Relaxed structures: In2PAs

The P and As atoms of In2PAs were arranged in different patterns on the sites that they share. All patterns used one cell of 16 atoms with 8 of these sites, and the atoms and the lattice relaxed.

In2PAs (R3m), relaxed in optB88-vdW (CP2K):
{"group": "R3m", "cell": {"a": 4.308, "c": 21.137}, "sites": [["As", "3a", 0, 0, 0.6246], ["In", "3a", 0, 0, 0.0025], ["In", "3a", 0, 0, 0.4976], ["P", "3a", 0, 0, 0.1253]]}

In2PAs (P-4m2), relaxed in optB88-vdW (CP2K):
{"group": "P-4m2", "cell": {"a": 4.308, "c": 6.102}, "sites": [["As", "1d", 0, 0, 0.5], ["In", "2g", 0, 0.5, 0.2415], ["P", "1b", 0.5, 0.5, 0]]}

In2PAs (Ima2), relaxed in r2SCAN (VASP):
{"group": "Ima2", "cell": {"a": 8.493, "b": 8.496, "c": 12.011}, "sites": [["As", "4a", 0, 0, 0.125], ["As", "4b", 0.25, 0.7494, 0.3754], ["In", "4b", 0.25, 0.0038, 0.7481], ["In", "4b", 0.25, 0.0041, 0.2527], ["In", "8c", 0.004, 0.2455, 0.5003], ["P", "4a", 0, 0, 0.6256], ["P", "4b", 0.25, 0.2494, 0.8754]]}

In2PAs (Ima2), relaxed in optB88-vdW (CP2K):
{"group": "Ima2", "cell": {"a": 8.619, "b": 8.624, "c": 12.188}, "sites": [["As", "4a", 0, 0, 0.3752], ["As", "4b", 0.25, 0.7495, 0.1246], ["In", "4b", 0.25, 0.0039, 0.752], ["In", "4b", 0.25, 0.0044, 0.2472], ["In", "8c", 0.0043, 0.245, 0.9997], ["P", "4a", 0, 0, 0.8744], ["P", "4b", 0.25, 0.2493, 0.6247]]}

In2PAs (F-43m), relaxed in r2SCAN (VASP):
{"group": "F-43m", "cell": {"a": 12.013}, "sites": [["As", "16e", 0.1254, 0.1254, 0.8746], ["In", "4a", 0, 0, 0], ["In", "4b", 0, 0, 0.5], ["In", "24g", 0.0045, 0.25, 0.25], ["P", "16e", 0.1248, 0.1248, 0.3752]]}

In2PAs (F-43m), relaxed in optB88-vdW (CP2K):
{"group": "F-43m", "cell": {"a": 12.193}, "sites": [["As", "16e", 0.1246, 0.1246, 0.6246], ["In", "4c", 0.25, 0.25, 0.25], ["In", "4d", 0.25, 0.25, 0.75], ["In", "24f", 0, 0, 0.2451], ["P", "16e", 0.1252, 0.1252, 0.1252]]}
